Relaxed structures: ZnSnO3

Films of ZnSnO3 with (11-20) faces were cut to different thicknesses. Each has the bulk's composition, and bare surfaces. The in-plane lattice was held at the bulk's, and all atoms relaxed.

ZnSnO3 (R3c), relaxed in PBE (Quantum ESPRESSO):
{"group": "R3c", "cell": {"a": 5.339, "c": 14.203}, "sites": [["O", "18b", 0.0357, 0.3582, 0.5709], ["Sn", "6a", 0, 0, 0.002], ["Zn", "6a", 0, 0, 0.284]]}

The (11-20) surface of ZnSnO3 (R3c), 5.4 Å film, relaxed in PBE (Quantum ESPRESSO):
20
Lattice="7.7729 -0.0022 0 -0.4372 5.6323 0 0 0 17.7834" pbc="T T F"
O 3.161 1.283 6.503
O 0.053 4.597 6.714
O 5.618 3.074 6.965
Zn 1.991 0.033 7.287
Zn 5.768 5.074 7.252
Sn 3.725 2.66 7.774
Sn -0.221 2.92 7.778
O 3.924 4.72 8.131
O 7.05 0.976 8.233
O 1.7 2.846 8.449
O 1.918 0.029 9.334
O 6.831 3.793 9.551
O 4.143 1.904 9.652
Sn -0.003 0.104 10.005
Sn 3.507 5.476 10.009
Zn 5.987 2.258 10.532
Zn 1.772 2.849 10.496
O 5.836 0.258 10.819
O 0.271 1.78 11.069
O 2.942 4.099 11.281

The (11-20) surface of ZnSnO3 (R3c), 8.0 Å film, relaxed in PBE (Quantum ESPRESSO):
30
Lattice="7.7729 -0.0022 0 -0.4372 5.6323 0 0 0 20.4584" pbc="T T F"
O 3.172 1.203 6.459
O 5.63 3.109 6.83
O -0.006 4.697 6.78
Zn 1.958 0.067 7.345
Zn 5.82 5.139 7.502
Sn 3.775 2.69 7.582
Sn 7.526 2.909 7.707
O 1.726 2.917 8.234
O 3.966 4.697 8.254
O 7.019 1.07 8.508
O 4.162 1.861 9.425
O 6.754 3.858 9.378
O 1.9 0.194 9.466
Zn 1.996 2.326 10.116
Sn 3.468 5.537 10.101
Zn 5.883 2.325 10.343
Sn -0.419 5.538 10.358
O 5.787 0.193 10.993
O 0.276 1.862 11.033
O 2.868 3.859 11.081
O 3.133 1.072 11.95
O 5.612 2.916 12.225
O 0.08 4.698 12.205
Sn 3.639 2.91 12.752
Sn -0.112 2.691 12.877
Zn 1.933 5.14 12.957
Zn 5.844 0.065 13.113
O 1.743 3.11 13.629
O 3.881 4.695 13.678
O 7.059 1.202 13.999

The (11-20) surface of ZnSnO3 (R3c), 10.7 Å film, relaxed in PBE (Quantum ESPRESSO):
40
Lattice="7.7729 -0.0022 0 -0.4372 5.6323 0 0 0 23.1334" pbc="T T F"
O 3.126 1.267 6.433
O 0.055 4.644 6.742
O 5.623 3.119 6.86
Zn 1.995 0.048 7.314
Zn 5.81 5.093 7.473
Sn 3.75 2.7 7.612
Sn -0.212 2.908 7.721
O 3.928 4.718 8.253
O 7.056 1.035 8.43
O 1.732 2.906 8.356
O 6.735 3.875 9.348
O 1.914 0.171 9.42
O 4.169 1.876 9.434
Sn 3.437 5.532 10.119
Sn -0.407 5.622 10.216
Zn 2.047 2.404 10.27
Zn 5.838 2.4 10.37
O 5.797 0.231 10.895
O 0.247 1.906 11.072
O 2.897 3.91 11.287
O 3.115 1.094 11.846
O 0.029 4.722 12.061
O 5.578 3.047 12.238
Zn 5.619 5.217 12.764
Sn -0.189 2.806 12.917
Zn 1.829 5.22 12.863
Sn 3.655 2.716 13.015
O 1.695 2.987 13.714
O 3.95 4.692 13.699
O 6.954 1.059 13.785
O 6.837 3.851 14.703
O 1.95 0.089 14.778
O 4.147 1.901 14.88
Sn 0.006 0.092 15.412
Sn 3.531 5.516 15.522
Zn 6.028 2.277 15.661
Zn 1.776 2.864 15.819
O 5.842 0.303 16.273
O 0.274 1.828 16.391
O 2.907 4.084 16.7
